Relaxed structures: Mg2SnO4

One point defect at a time was put into Mg2SnO4: Mg vacancy; H interstitial. The perfect cell has 28 atoms. Its lattice was held, and the atoms relaxed.

A neutral Mg vacancy in Mg2SnO4 (Fd-3m), 28-atom cell, spin-polarized, relaxed in PBEsol (VASP):
{"group": "P2/m", "cell": {"a": 6.067, "b": 6.067, "c": 8.58, "beta": 90.0}, "sites": [["Mg", "1c", 0, 0, 0.5], ["Mg", "1e", 0.5, 0.5, 0], ["Mg", "1g", 0.5, 0, 0.5], ["Mg", "4o", 0.2433, 0.2533, 0.2477], ["O", "2m", 0.0135, 0, 0.2563], ["O", "2m", 0.4764, 0, 0.2642], ["O", "2n", 0.0184, 0.5, 0.2554], ["O", "2n", 0.4823, 0.5, 0.2439], ["O", "4o", 0.2501, 0.2316, 0.492], ["O", "4o", 0.2794, 0.252, 0.0099], ["Sn", "2m", 0.2591, 0, 0.8666], ["Sn", "2n", 0.2533, 0.5, 0.6221]]}

A neutral H interstitial in Mg2SnO4 (Fd-3m), 28-atom cell, relaxed in PBEsol (VASP):
29
Lattice="0 4.2902 -4.2902 0 4.2902 4.2902 8.5803 0 0" pbc="T T T"
Sn 4.286 4.3 -4.279
O 7.551 5.223 -3.337
Mg 7.495 3.2 -3.179
O 0.957 3.288 -3.239
Mg 1.027 5.369 -3.179
O 3.099 5.433 -3.138
Sn 6.237 6.277 -2.266
Mg 7.49 1.113 -1.085
O 7.398 3.149 -1.14
Mg 5.306 3.186 -1.079
Mg 3.185 5.322 -1.061
O 1.139 5.483 -1.13
O 3.195 7.408 -1.145
O 3.222 3.267 -0.977
O 5.219 5.226 -0.958
O 0.958 0.967 -0.949
Mg 1.255 7.522 -0.912
Sn 8.542 4.328 -0.041
O 5.216 3.294 0.967
O 3.239 5.268 1.014
Mg 3.165 3.211 1.08
Mg 5.327 5.347 1.082
O 7.411 5.461 1.129
O 5.444 7.424 1.128
O 0.98 3.172 1.261
H 8.236 3.237 2.236
Sn 2.1 6.395 2.175
O 7.587 3.24 3.04
O 5.436 5.427 3.139
